Relaxed structures: AuCoS2

Films of AuCoS2 with (10-10) faces were cut to different thicknesses. Each has the bulk's composition, and bare surfaces. Indices refer to the conventional cell of the ordered crystal (R-3m). The in-plane lattice was held at the bulk's, and all atoms relaxed.

The (10-10) surface of AuCoS2 (R-3m), 3.8 Å film, spin-polarized, relaxed in PBEsol (GPAW):
16
Lattice="20.6488 0 0 0 3.3176 0 0 0 15.8703" pbc="T T F"
S 18.955 1.659 5.854
S 1.049 0 6.332
Au 16.871 1.659 6.825
Au 3.243 0 6.977
S 5.552 0 7.052
Co 6.765 1.659 7.132
Co 20.503 1.659 7.234
S 14.61 1.659 7.415
S 19.805 0 8.456
Co 13.912 0 8.637
Co 7.001 0 8.738
S 8.214 1.659 8.818
Au 10.523 1.659 8.894
Au 17.544 0 9.045
S 12.717 1.659 9.538
S 15.46 0 10.016

The (10-10) surface of AuCoS2 (R-3m), 4.8 Å film, spin-polarized, relaxed in PBEsol (GPAW):
20
Lattice="20.6488 0 0 0 3.3176 0 0 0 16.827" pbc="T T F"
S 14.954 1.659 6.146
S 19.545 1.659 6.511
Au 17.246 1.659 6.58
Co 13.856 0 7.117
S 12.296 1.659 7.131
S 1.234 0 7.535
S 5.933 0 7.72
Au 3.546 0 7.918
Co 7.206 1.659 7.884
Co 0 1.659 8.414
Au 10.324 1.659 8.414
Au 17.103 0 8.909
Co 13.443 1.659 8.943
S 14.715 0 9.107
S 19.415 0 9.292
Co 6.793 0 9.71
S 8.353 1.659 9.696
Au 3.403 1.659 10.247
S 1.104 1.659 10.316
S 5.695 1.659 10.681

The (10-10) surface of AuCoS2 (R-3m), 5.7 Å film, relaxed in PBEsol (GPAW):
24
Lattice="20.6488 0 0 0 3.3176 0 0 0 17.7838" pbc="T T F"
S 19.409 1.659 6.067
S 14.849 1.659 6.649
Au 17.173 1.659 6.61
S 1.237 0 6.892
Co 6.752 1.659 7.229
Co 13.815 0 7.597
Au 3.418 0 7.681
Co 0.019 1.659 7.821
S 5.763 0 7.953
S 12.566 1.659 8.315
S 19.601 0 8.813
Au 10.272 1.659 8.811
Au 17.26 0 8.973
S 7.931 1.659 8.971
S 14.966 0 9.468
S 1.12 1.659 9.831
Co 6.864 0 9.963
Au 3.465 1.659 10.102
Co 13.716 1.659 10.186
Co 0.131 0 10.555
S 5.646 1.659 10.892
S 12.683 0 11.134
Au 10.359 0 11.174
S 8.123 0 11.717
